Relaxed structures: ZnTe

One point defect at a time was put into ZnTe: Zn vacancy; Te vacancy. The perfect cell has 32 atoms. Its lattice was held, and the atoms relaxed.

A neutral Zn vacancy in ZnTe (F-43m), 32-atom cell, spin-polarized, relaxed in PBE:
{"group": "I-43m", "cell": {"a": 12.359}, "sites": [["Te", "8c", 0.1178, 0.1178, 0.8822], ["Te", "24g", 0.1251, 0.1251, 0.3736], ["Zn", "6b", 0, 0, 0.5], ["Zn", "24g", 0.0049, 0.2467, 0.7533]]}

A neutral Te vacancy in ZnTe (F-43m), 32-atom cell, relaxed in PBE:
{"group": "Fmm2", "cell": {"a": 17.478, "b": 17.478, "c": 12.359}, "sites": [["Te", "4a", 0, 0, 0.8319], ["Te", "8b", 0.25, 0.25, 0.3341], ["Te", "8c", 0, 0.2357, 0.3214], ["Te", "8d", 0.2487, 0, 0.3245], ["Te", "16e", 0.1223, 0.124, 0.0795], ["Te", "16e", 0.1243, 0.1286, 0.584], ["Zn", "8c", 0, 0.0719, 0.2038], ["Zn", "8c", 0, 0.1297, 0.7148], ["Zn", "8d", 0.1278, 0, 0.9541], ["Zn", "8d", 0.1511, 0, 0.4842], ["Zn", "16e", 0.1195, 0.2477, 0.9508], ["Zn", "16e", 0.2463, 0.129, 0.2034]]}
